Relaxed structures: Ti5V3C2N2

Films of Ti5V3C2N2 with (010) faces were cut to different thicknesses. Each has the bulk's composition, and bare surfaces. Indices refer to the conventional cell of the ordered crystal (Cm). The in-plane lattice was held at the bulk's, and all atoms relaxed.

Ti5V3C2N2 (Cm), relaxed in r2SCAN+rVV10:
{"group": "Cm", "cell": {"a": 6.926, "b": 6.825, "c": 6.012, "beta": 90.02}, "sites": [["C", "2a", 0.0085, 0.5, 0.2591], ["C", "2a", 0.4973, 0, 0.7413], ["N", "2a", 0.497, 0.5, 0.4963], ["N", "2a", 0.4973, 0.5, 0.0031], ["Ti", "2a", 0.199, 0, 0.7466], ["Ti", "2a", 0.2042, 0, 0.2529], ["Ti", "2a", 0.2962, 0.5, 0.7471], ["Ti", "4b", 0.4999, 0.2035, 0.0014], ["V", "2a", 0.3003, 0.5, 0.253], ["V", "4b", 0.0003, 0.2973, 0.4989]]}

The (010) surface of Ti5V3C2N2 (Cm), 3.4 Å film, relaxed in r2SCAN:
12
Lattice="6.0217 -0.0007 0 -0.0015 6.9398 0 0 0 15.7676" pbc="T T F"
Ti 6.003 6.876 6.512
V 3.015 6.912 6.733
C 1.429 0.024 7.884
Ti 1.526 2.151 7.884
Ti 4.501 2.156 7.884
N 3.041 3.506 7.884
N 6.002 3.491 7.884
Ti 1.516 4.831 7.884
V 4.516 4.844 7.884
C 4.583 6.934 7.884
V 3.015 6.912 9.035
Ti 6.003 6.876 9.255

The (010) surface of Ti5V3C2N2 (Cm), 3.4 Å film, relaxed in PBEsol:
12
Lattice="5.9835 0 0 -0.0007 6.8932 0 0 0 15.7676" pbc="T T F"
Ti 5.969 6.844 6.529
V 2.999 6.863 6.702
C 1.451 0.024 7.884
Ti 1.51 2.134 7.884
Ti 4.476 2.127 7.884
N 3.022 3.481 7.884
N 5.96 3.478 7.884
Ti 1.511 4.805 7.884
V 4.479 4.805 7.884
C 4.527 6.877 7.884
V 2.999 6.863 9.065
Ti 5.969 6.844 9.238

The (010) surface of Ti5V3C2N2 (Cm), 3.4 Å film, relaxed in r2SCAN+rVV10:
12
Lattice="6.012 -0.0006 0 -0.0014 6.926 0 0 0 15.7676" pbc="T T F"
Ti 5.994 6.864 6.513
V 3.01 6.898 6.726
C 1.432 0.024 7.884
Ti 1.522 2.146 7.884
Ti 4.494 2.149 7.884
N 3.036 3.499 7.884
N 5.992 3.486 7.884
Ti 1.515 4.823 7.884
V 4.507 4.834 7.884
C 4.571 6.919 7.884
V 3.01 6.898 9.041
Ti 5.994 6.864 9.254

The (010) surface of Ti5V3C2N2 (Cm), 6.8 Å film, spin-polarized, relaxed in PBEsol:
24
Lattice="5.9835 0 0 -0.0007 6.8932 0 0 0 19.168" pbc="T T F"
Ti 5.968 6.842 6.537
V 2.998 6.852 6.674
N 3.016 3.476 7.844
N 5.961 3.475 7.791
C 1.512 0.025 7.864
Ti 1.512 2.12 7.885
Ti 4.474 2.09 7.884
Ti 1.513 4.823 7.919
C 4.467 6.847 7.877
V 4.476 4.792 7.999
V 2.998 0.012 9.251
Ti 5.978 0.006 9.275
V 2.998 3.458 9.917
Ti 5.978 3.453 9.893
V 4.477 1.345 11.169
Ti 1.513 1.376 11.249
N 3.017 0.029 11.324
C 4.468 3.4 11.291
C 1.512 3.472 11.304
Ti 4.474 5.537 11.284
Ti 1.511 5.566 11.283
N 5.961 0.029 11.377
V 2.998 3.406 12.494
Ti 5.968 3.396 12.631

The (010) surface of Ti5V3C2N2 (Cm), 6.8 Å film, spin-polarized, relaxed in r2SCAN+rVV10:
24
Lattice="6.012 -0.0006 0 -0.0014 6.926 0 0 0 19.168" pbc="T T F"
Ti 6.004 6.877 6.444
V 3.007 6.884 6.587
C 1.511 0.025 7.823
N 5.988 3.497 7.773
C 4.495 6.872 7.824
Ti 1.527 2.124 7.913
Ti 4.489 2.099 7.911
N 3.029 3.49 7.861
Ti 1.532 4.848 7.949
V 4.482 4.818 8.034
V 3.014 0.009 9.24
Ti 6.004 0.009 9.263
V 3.013 3.472 9.928
Ti 6.003 3.472 9.905
V 4.483 1.355 11.134
Ti 1.532 1.385 11.219
N 3.03 0.027 11.307
C 4.496 3.409 11.344
C 1.511 3.488 11.345
Ti 1.526 5.587 11.255
Ti 4.489 5.562 11.257
N 5.988 0.034 11.395
V 3.007 3.421 12.581
Ti 6.005 3.414 12.724

The (010) surface of Ti5V3C2N2 (Cm), 10.2 Å film, spin-polarized, relaxed in PBEsol:
36
Lattice="5.9835 0 0 -0.0007 6.8932 0 0 0 22.5685" pbc="T T F"
Ti 5.969 6.843 6.534
V 2.991 6.843 6.664
N 3.018 3.485 7.837
N 5.96 3.491 7.78
C 1.518 0.032 7.873
Ti 1.511 2.126 7.85
Ti 4.476 2.095 7.854
Ti 1.516 4.829 7.943
C 4.455 6.853 7.875
V 4.476 4.793 8.023
Ti 5.972 0.027 9.264
V 3 0.051 9.267
V 3 3.399 9.92
Ti 5.98 3.42 9.891
N 3.011 0.011 11.284
N 5.965 0.004 11.284
Ti 1.51 1.399 11.284
V 4.474 1.363 11.284
C 4.448 3.374 11.284
C 1.54 3.459 11.284
Ti 1.516 5.52 11.284
Ti 4.47 5.482 11.284
V 3 3.399 12.649
Ti 5.98 3.42 12.677
Ti 5.972 0.027 13.305
V 3 0.051 13.302
V 4.476 4.793 14.545
Ti 1.516 4.829 14.626
C 1.518 0.032 14.695
Ti 1.511 2.126 14.718
Ti 4.476 2.095 14.714
N 3.018 3.485 14.732
C 4.455 6.853 14.693
N 5.96 3.491 14.788
V 2.991 6.843 15.904
Ti 5.969 6.843 16.035

The (010) surface of Ti5V3C2N2 (Cm), 10.2 Å film, spin-polarized, relaxed in r2SCAN+rVV10:
36
Lattice="6.012 -0.0006 0 -0.0014 6.926 0 0 0 22.5685" pbc="T T F"
Ti 5.996 6.858 6.444
V 3.011 6.853 6.542
C 1.51 0.032 7.825
N 3.028 3.497 7.793
N 5.991 3.504 7.757
C 4.493 6.894 7.841
Ti 1.515 2.134 7.882
Ti 4.501 2.111 7.885
Ti 1.522 4.848 7.964
V 4.49 4.82 8.037
Ti 6.005 0.028 9.25
V 3.012 0.055 9.254
V 3.014 3.41 9.897
Ti 6.007 3.446 9.883
N 3.027 0.011 11.284
N 5.992 0.006 11.284
Ti 1.519 1.41 11.284
V 4.49 1.383 11.284
C 4.464 3.396 11.284
C 1.552 3.477 11.284
Ti 1.52 5.548 11.284
Ti 4.493 5.518 11.284
V 3.014 3.41 12.671
Ti 6.007 3.446 12.686
Ti 6.005 0.028 13.318
V 3.012 0.055 13.314
V 4.49 4.82 14.532
Ti 1.522 4.848 14.605
C 1.51 0.032 14.743
Ti 1.515 2.134 14.687
Ti 4.501 2.111 14.684
C 4.493 6.894 14.728
N 3.028 3.497 14.775
N 5.991 3.504 14.811
V 3.011 6.853 16.026
Ti 5.996 6.858 16.124
